Crystal record: BaSrCa2N8 (P2)

BaSrCa2N8 was modelled from SrCaN4 (C2) by replacing 50% of the Sr by Ba in an ordered pattern.

How was it computed?
Structure relaxed by r2SCAN in our DFT code. Relaxed separately: the hybrid HSE06 (our DFT code) and PBEsol (our DFT code).

Computing times, on virtual CPUs of a shared AMD EPYC server
Method | k-points | One run
r2SCAN (our DFT code) | 8×5×5 | 2.3 min on 1 CPU
PBEsol (our DFT code) | 8×5×5 | 79 s on 1 CPU
r2SCAN+D4 (VASP) | 8×5×5 | not given
TASK (VASP) | 8×5×5 | not given
HSE03 (our DFT code) | 8×5×5 | 2.2 min on 4 CPUs
HSE06 (our DFT code) | 8×5×5 | 2.7 min on 4 CPUs
One run is the wall time to compute the 12-atom cell from scratch, at fixed geometry with those k-points, plus any analysis of its bands, orbitals and charges, which differs between methods.

HSE06 tends to make a metal's bands too wide and its moments too large, so a GGA is often nearer to measurement. The density of states is a broadened average over interpolated bands, and can be 20% or more from the value at the Fermi level itself. The k-mesh alone can make changes of about 3% in the density of states, so its trend here is hardly resolved.

Where are the atoms?
data_BaSrCa2N8
_symmetry_space_group_name_H-M 'P2'
_symmetry_Int_Tables_number 3
_cell_length_a 6.57
_cell_length_b 4.102
_cell_length_c 6.795
_cell_angle_alpha 90
_cell_angle_beta 103.7
_cell_angle_gamma 90
loop_
_atom_site_label
_atom_site_fract_x
_atom_site_fract_y
_atom_site_fract_z
N1 0.2079 0.1798 0.6835
N2 0.3101 0.6698 0.3278
N3 0.6884 0.9606 0.215
N4 0.2161 0.4437 0.2278
Ca1 0.5 0.1027 0.5
Ca2 0 0.5867 0.5
Ba1 0 0.9997 0
Sr1 0.5 0.521 0

What does the calculation predict?
Formation energy (eV/atom): r2SCAN gives −0.604, HSE06 gives −0.320, PBEsol gives −0.624
Volume per atom (Å³): r2SCAN gives 14.83, HSE06 gives 14.95, PBEsol gives 14.39
Bulk modulus (GPa): PBEsol gives 65
Density of states within 0.4 eV of E_F (states/eV per atom): r2SCAN gives 0.46, HSE06 gives 0.36, PBEsol gives 0.45

It has no band gap in r2SCAN, and the states at the Fermi level are mainly N p. It has none in HSE03 or HSE06 either. The machine-learned potential SevenNet-l3i5 disagrees on the bulk modulus, giving 42 GPa.

What is known of its stability?
At 0 K, r2SCAN finds no imaginary vibration at the zone centre. Its r2SCAN energy of mixing from SrCaN4 and BaCaN4 in the C2 structure is +7 meV/atom.